Cr2Te2O9 (Fdd2)

The starting structure is that of Te2V2O9 (Fdd2), with V replaced by Cr.

VASP relaxed the atoms and the lattice in PBE+U, with PBE PAW potentials (O, Cr_pv, Te), a 520 eV cutoff, Gaussian smearing of 0.05 eV, U = 3.7 eV on Cr d and 5×5×5 k-points along the computed cell's own vectors. r2SCAN was run once at that geometry, with no U, from the same starting spins. Its potential for Cr has the 3p shell in the core. The spins are collinear and spin–orbit coupling is left out, so no moment has an orbital part. An atom's moment is the part within a sphere round it, so the atoms' moments needn't add up to the cell's. In a test, such moments on V to Ni lay typically 0.2 to 0.4 μB from measured ordered moments. In a test, a search of spin orders like the one below ended with antiparallel spins for three in four known antiferromagnets, and with parallel ones for seven in eight ferromagnets.

Computing times, on virtual CPUs of a shared Intel Xeon server
Method | k-points | Work | Runs | Total CPU time
PBE+U (VASP) | 5×5×5 | 1 cell of 26 atoms, relaxed | 6 | 6.3 h
r2SCAN (VASP) | 5×5×5 | 1 cell of 26 atoms, fixed geometry | 1 | 2.2 h
A total includes any relaxation, mostly from another method's geometry, and further runs for band edges, spin states, other properties or references, whose cells and meshes can differ.

The PBE+U formation energy is against the pure elements, each relaxed by the same method but with no U on Cr. It includes the fitted corrections of Wang et al. (2021) that the Materials Project uses: −0.687 eV for each O and −1.999 eV for each Cr. In a test on known compounds, such values lay typically 0.05 eV per atom from measured enthalpies, and over 0.18 in one case of ten. It doesn't show whether the crystal is stable against other compounds.

The crystal is orthorhombic, Fdd2 (No. 43), with a = 6.845 Å, b = 28.593 Å, c = 7.256 Å. These and the sites are of the conventional cell, and the computed one has 26 atoms.

Element | Site | Position | Spin moment in PBE+U (μB) | Spin moment in r2SCAN (μB)
O | 16b | 0.0164, 0.3077, 0.0121 | −0.02 | −0.01
O | 8a | 0, 0, 0.4268 | −0.02 | −0.02
O | 16b | 0.0200, 0.0982, 0.5021 | −0.02 | 0.00
O | 16b | 0.1119, 0.2027, 0.1708 | −0.20 | −0.19
O | 16b | 0.0553, 0.1090, 0.1232 | −0.06 | −0.03
Cr | 16b | 0.0534, 0.1576, 0.2900 | 1.32 | 1.23
Te | 16b | 0.3231, 0.0505, 0.0043 | 0.00 | 0.01

Property | Method and value
Net spin moment of the 26-atom cell | PBE+U gives 4.00 μB, r2SCAN gives 4.00 μB
Formation energy | PBE+U gives −1.583 eV/atom
Volume | PBE+U gives 13.66 Å³ per atom

In PBE+U the state given has parallel spins, and a gap at the computed k-points. Its spins started with sizes of 4 μB on Cr. The crystal was first relaxed from a start with parallel spins, and two other patterns of signs were then tried at that geometry. The first state is the one given. The nearest other had antiparallel spins that cancel, and lay within 1 meV per atom of Cr of it, above or below. So small a difference leaves the true order open. The relaxation kept the symmetry of the atoms and their starting spins. Any distortions of under 0.02 Å were then averaged out.